Monoclinic NbWMo2C2 from first principles

The starting structure is that of Mo2C (Pbcn), with 1/4 of the Mo replaced by W and 1/4 of the Mo replaced by Nb in one ordered arrangement.

We optimised the atoms and lattice with plane-wave r2SCAN in our DFT code, keeping the symmetry. We then ran the hybrid HSE06 (our DFT code) on the result. For comparison we relaxed it with PBEsol (our DFT code).

Computing times, on virtual CPUs of a shared Intel Xeon server
Method | k-points | One run
r2SCAN (our DFT code) | 7×7×6 | 2.4 min on 2 CPUs
r2SCAN (VASP) | 7×7×6 | not given
PBEsol (our DFT code) | 7×7×6 | 2.5 min on 1 CPU
r2SCAN+D3(BJ) (our DFT code) | 7×7×6 | 2.2 min on 1 CPU
HSE06 (our DFT code) | 7×7×6 | 2.8 min on 8 CPUs
One run is the wall time to compute the 12-atom cell from scratch, at fixed geometry with those k-points, plus any analysis of its bands, orbitals and charges, which differs between methods.

The formation energy's elemental references include diamond-cubic C. HSE06 tends to make a metal's bands too wide and its moments too large, so a GGA is often nearer to measurement. The density of states is a broadened average over interpolated bands, and can be 20% or more from the value at the Fermi level itself.

The crystal is monoclinic (P21). Its primitive cell in fractional coordinates:
a, b, c = 5.244, 4.784, 6.106 Å; α, β, γ = 90°, 90.15°, 90°
C 0.259 0.4973 0.8712
C 0.741 0.9973 0.1288
C 0.7498 0.5068 0.6254
C 0.2502 0.0068 0.3746
Nb 0.922 0.2415 0.8693
Nb 0.078 0.7415 0.1307
Mo 0.4213 0.2437 0.6276
Mo 0.5787 0.7437 0.3724
Mo 0.9135 0.2534 0.3747
Mo 0.0865 0.7534 0.6253
W 0.4236 0.2573 0.1348
W 0.5764 0.7573 0.8652

Method | Formation energy (eV/atom) | Volume per atom (Å³) | Bulk modulus (GPa) | Density of states within 0.4 eV of E_F (states/eV per atom)
r2SCAN | −0.285 | 12.77 | n/a | 0.47
HSE06 | n/a | n/a | n/a | 0.38
PBEsol | −0.302 | 12.55 | 311 | 0.49

It has no band gap in r2SCAN, and the states at the Fermi level are mainly Mo d and W d. It has none in HSE06 either.

At 0 K, PBEsol finds no imaginary vibration at the zone centre.